Crystal record: Dy2V3Ir (P63/mmc)

The starting structure is that of Sc2RuAl3 (P63/mmc), with Sc replaced by Dy, Al replaced by V, and Ru replaced by Ir.

VASP relaxed the atoms and the lattice in PBE, with PBE PAW potentials (V_pv, Dy_3, Ir), a 520 eV cutoff, Gaussian smearing of 0.1 eV and 6×6×3 k-points along the computed cell's own vectors. The spins are collinear and spin–orbit coupling is left out, so no moment has an orbital part. An atom's moment is the part within a sphere round it, so the atoms' moments needn't add up to the cell's. In a test, a search of spin orders like the one below ended with antiparallel spins for three in four known antiferromagnets, and with parallel ones for seven in eight ferromagnets.

Computing times, on virtual CPUs of a shared Intel Xeon server
Method | k-points | Work | Runs | Total CPU time
PBE (VASP) | 6×6×3 | 1 cell of 12 atoms, relaxed | 10 | 6.2 h
A total includes any relaxation, mostly from another method's geometry, and further runs for band edges, spin states, other properties or references, whose cells and meshes can differ.

The 4f electrons of Dy are frozen in the core, as in Dy³⁺, so no computed moment includes theirs. By Hund's rules the free ion has 10 μB, from spin and orbit together, and a crystal's field can lower that. The PBE formation energy is against the pure elements, each relaxed by the same method, and has no fitted corrections. In a test on known compounds, such values lay typically 0.05 eV per atom from measured enthalpies, and over 0.18 in one case of ten. It doesn't show whether the crystal is stable against other compounds.

The crystal is hexagonal, P63/mmc (No. 194), with a = 5.359 Å, c = 8.767 Å. These and the sites are of the conventional cell, and the computed one has 12 atoms.

Element | Site | Position | Spin moment in PBE, without the 4f electrons of Dy (μB)
V | 6h | 0.3382, 0.1691, 1/4 | 0.12
Dy | 4f | 1/3, 2/3, 0.0601 | 0.04
Ir | 2a | 0, 0, 0 | 0.00

Property | Method and value
Net spin moment of the 12-atom cell, without the 4f electrons of Dy | PBE gives 1.01 μB
Formation energy | PBE gives −0.140 eV/atom
Volume | PBE gives 18.17 Å³ per atom

In PBE the state given has parallel spins, and no gap or one of under 0.1 eV. Its spins started with sizes of 2.5 μB on V. The crystal was first relaxed from a start with parallel spins, and two other patterns of signs were then tried at that geometry. The first state is the one given. The nearest other had antiparallel spins that cancel, and lay within 1 meV per atom of V of it, above or below. So small a difference leaves the true order open. The relaxation kept the symmetry of the atoms and their starting spins. Any distortions of under 0.02 Å were then averaged out.